Crystal record: Ba4N2S (Fd-3m)

This crystal was derived from Ba4P2S (Fd-3m) by replacing P by N.

Method
We optimised the atoms and lattice with plane-wave r2SCAN in VASP, keeping the symmetry. For comparison we relaxed it with the hybrid HSE06 (VASP) and PBEsol (VASP).

Computing times, on virtual CPUs of a shared Intel Xeon server
Method | k-points | One run
r2SCAN (VASP) | 4×4×4 | not given
PBEsol (VASP) | 4×4×4 | not given
GLLB-SC (GPAW) | 4×4×4 | 8.9 min on 2 CPUs
r2SCAN-L (VASP) | 4×4×4 | not given
HSE06 (VASP) | 2×2×2 | not given
One run is the wall time to compute the 14-atom cell from scratch, at fixed geometry with those k-points, plus any analysis of its bands, orbitals and charges, which differs between methods. Semilocal runs correct the energies, forces and stresses of HSE06 (VASP) for a coarse k-mesh, and a single run's time leaves them out.

A machine-learned potential finds that this structure, once disturbed, distorts and gains at least 30 meV per atom. The formation energy's elemental references include the S8 molecule. The HSE06 k-mesh is coarse, which can put its gap about 0.05 eV off.

Structure
The crystal is cubic (Fd-3m). Its primitive cell in extended XYZ format, in Å:
14
Lattice="0 6.0277 6.0277 6.0277 0 6.0277 6.0277 6.0277 0" pbc="T T T"
N 7.535 7.535 7.535
N 7.535 4.521 4.521
N 4.521 4.521 7.535
N 4.521 7.535 4.521
S 0 0 0
S 3.014 3.014 3.014
Ba 10.324 10.324 10.324
Ba 4.745 4.745 4.745
Ba 4.745 7.31 7.31
Ba 10.324 7.759 7.759
Ba 7.759 7.759 10.324
Ba 7.31 7.31 4.745
Ba 7.31 4.745 7.31
Ba 7.759 10.324 7.759

Properties
Band gap (eV): r2SCAN gives 0.95, HSE06 gives 1.51, PBEsol gives 0.69
Formation energy (eV/atom): r2SCAN gives −1.053, HSE06 gives −0.890, PBEsol gives −0.927
Volume per atom (Å³): r2SCAN gives 31.29, HSE06 gives 31.06, PBEsol gives 30.04
Harmonic-mean electron mass (m_e): r2SCAN gives 0.437, PBEsol gives 0.406

In r2SCAN the gap is direct; the valence edge is mainly N p; the conduction edge is mainly Ba s, Ba d and N s. GLLB-SC in the program GPAW disagrees on the band gap, giving 2.39 eV.

Stability
At 0 K, r2SCAN finds it unstable against strain.